CoCu (Pm-3m)

This crystal was derived from CoCu (Cmmm; itself made from Ni by substitution) by relaxing it anew from the CsCl type structure.

How was it computed?
Structure relaxed by PBEsol in the program VASP. Also run on that structure: r2SCAN (VASP). Relaxed separately: the machine-learned potential SevenNet-0.

Computing times, on virtual CPUs of a shared server
Method | k-points | One run
PBEsol (VASP) | 13×13×13 | 22 s on 1 CPU
r2SCAN (VASP) | 13×13×13 | 76 s on 1 CPU
SevenNet-0 | n/a | under 1 s on 1 CPU
One run is the wall time to compute the 2-atom cell from scratch, at fixed geometry with those k-points, plus any analysis of its bands, orbitals and charges, which differs between methods.

A machine-learned potential finds that this structure, once disturbed, distorts and gains at least 101 meV per atom. The density of states is a broadened average over interpolated bands, and can be 20% or more from the value at the Fermi level itself. The Fermi velocity is from interpolated bands, which at times puts it 10 to 20% too low. Bulk CoCu (CsCl type) was computed with parallel spins. At its relaxed geometry under PBEsol, the lower of two antiparallel starts ends about 125 meV per magnetic atom higher, and no other order was tried.

Where are the atoms?
The crystal is cubic (Pm-3m). Its primitive cell in POSCAR format:
CoCu
1.0
2.7905 0 0
0 2.7905 0
0 0 2.7905
Co Cu
1 1
Direct
0 0 0
0.5 0.5 0.5

What is known of its stability?
At 0 K, SevenNet-0 finds it unstable, with imaginary vibration in a supercell of 16 atoms (down to 64i cm⁻¹). In PBEsol another structure, of space group R-3m, lies 130 meV/atom lower.

What does the calculation predict?
Property | PBEsol | SevenNet-0 | r2SCAN
Formation energy (eV/atom) | 0.271 | 0.225 | n/a
Spin moment per atom (μB) | 0.72 | n/a | 0.87
Volume per atom (Å³) | 10.87 | 11.47 | n/a
Bulk modulus (GPa) | n/a | 186 | n/a
Density of states at E_F (states/eV per atom) | 0.85 | n/a | 0.83
Mean Fermi velocity (10⁵ m/s) | 3.2 | n/a | 3.5

It has no band gap in PBEsol, and the states at the Fermi level are mainly Co d.